Relaxed structures: Mg2ZnO3

Films of Mg2ZnO3 with (001) faces were cut to different thicknesses. Each has the bulk's composition, and bare surfaces. The in-plane lattice was held at the bulk's, and all atoms relaxed.

The (001) surface of Mg2ZnO3 (I4/mmm), 6.3 Å film, relaxed in PBEsol (GPAW):
6
Lattice="2.9975 0 0 0 2.9975 0 0 0 17.2641" pbc="T T F"
O 0 0 6.482
Mg 1.499 1.499 6.564
Zn 0 0 8.632
O 1.499 1.499 8.632
Mg 1.499 1.499 10.7
O 0 0 10.782

The (001) surface of Mg2ZnO3 (I4/mmm), 12.7 Å film, relaxed in PBEsol (GPAW):
12
Lattice="2.9975 0 0 0 2.9975 0 0 0 23.602" pbc="T T F"
O 0 0 6.477
Mg 1.499 1.499 6.564
Zn 0 0 8.62
O 1.499 1.499 8.637
Mg 1.499 1.499 10.73
O 0 0 10.757
O 1.499 1.499 12.845
Mg 0 0 12.872
O 0 0 14.965
Zn 1.499 1.499 14.983
Mg 0 0 17.038
O 1.499 1.499 17.125

The (001) surface of Mg2ZnO3 (I4/mmm), 19.0 Å film, relaxed in PBEsol (GPAW):
18
Lattice="2.9975 0 0 0 2.9975 0 0 0 29.94" pbc="T T F"
O 0 0 6.471
Mg 1.499 1.499 6.558
Zn 0 0 8.614
O 1.499 1.499 8.631
Mg 1.499 1.499 10.724
O 0 0 10.753
O 1.499 1.499 12.839
Mg 0 0 12.87
O 0 0 14.97
Zn 1.499 1.499 14.97
Mg 0 0 17.07
O 1.499 1.499 17.101
O 0 0 19.187
Mg 1.499 1.499 19.216
Zn 0 0 21.326
O 1.499 1.499 21.309
Mg 1.499 1.499 23.382
O 0 0 23.469
